Fe3Pt12Cu (P4/mmm)

This crystal was modelled from Mn3Pt12Cu (P4/mmm) by replacing Mn by Fe.

Method
We optimised the atoms and lattice with plane-wave r2SCAN, keeping the symmetry. For comparison we relaxed it with the hybrid HSE06 and PBEsol.

Computing times, on virtual CPUs of a shared AMD EPYC server
Method | k-points | One run
r2SCAN | 8×8×2 | 2.2 min on 2 CPUs
PBEsol | 8×8×2 | 66 s on 2 CPUs
r2SCAN+rVV10 | 8×8×2 | 73 s on 2 CPUs
HSE06 | 8×8×2 | 1.7 min on 16 CPUs
PBEsol+DMFT (w2dynamics) | 10×10×2 | not given
One run is the wall time to compute the 16-atom cell from scratch, at fixed geometry with those k-points, plus any analysis of its bands, orbitals and charges, which differs between methods. DMFT's k-points and times are for primitive cells, which can have fewer atoms, and one run covers its bands and all the iterations of its loop.

r2SCAN tends to overstate a metal's moments. HSE06 tends to make a metal's bands too wide and its moments too large, so a GGA is often nearer to measurement. The density of states is a broadened average over interpolated bands, and can be 20% or more from the value at the Fermi level itself. Bulk Fe3Pt12Cu was computed with parallel spins. At its relaxed geometry under PBEsol, the lower of two antiparallel starts ends about 30 meV per magnetic atom lower, so the moment, gap and stability given are not the ground state's.

Properties
Property | r2SCAN | HSE06 | PBEsol
Formation energy (eV/atom) | −0.258 | −0.396 | −0.170
Spin moment per atom (μB) | 0.86 | 1.03 | 0.77
Volume per atom (Å³) | 14.61 | 14.65 | 14.30
Bulk modulus (GPa) | 247 | n/a | 259
Density of states within 0.4 eV of E_F (states/eV per atom) | 0.76 | 0.44 | 0.98
Shear modulus (GPa) | 89 | n/a | 95

It has no band gap in r2SCAN, and the states at the Fermi level are mainly Pt d. It has none in HSE06 either. The machine-learned potential SevenNet-0 disagrees on the shear modulus, giving 55 GPa. Dynamical mean-field theory (PBEsol+DMFT in w2dynamics; U = 6.6 eV and J = 0.82 eV on Fe d) describes the paramagnet at 600 K. Such results depend on U and J. The paramagnet is a bad metal, in which d electrons of Fe scatter too strongly to form quasiparticles, so it has no mass enhancement. It has unscreened d moments of up to 2.9 μB.

Stability
At 0 K, PBEsol finds no imaginary vibration at the zone centre.

Structure
data_Fe3Pt12Cu
_symmetry_space_group_name_H-M 'P4/mmm'
_symmetry_Int_Tables_number 123
_cell_length_a 3.889
_cell_length_b 3.889
_cell_length_c 15.462
_cell_angle_alpha 90
_cell_angle_beta 90
_cell_angle_gamma 90
loop_
_atom_site_label
_atom_site_fract_x
_atom_site_fract_y
_atom_site_fract_z
Fe1 0 0 0
Fe2 0 0 0.2544
Cu1 0 0 0.5
Pt1 0.5 0.5 0
Pt2 0.5 0.5 0.5
Pt3 0.5 0.5 0.25
Pt4 0 0.5 0.1253
Pt5 0 0.5 0.3748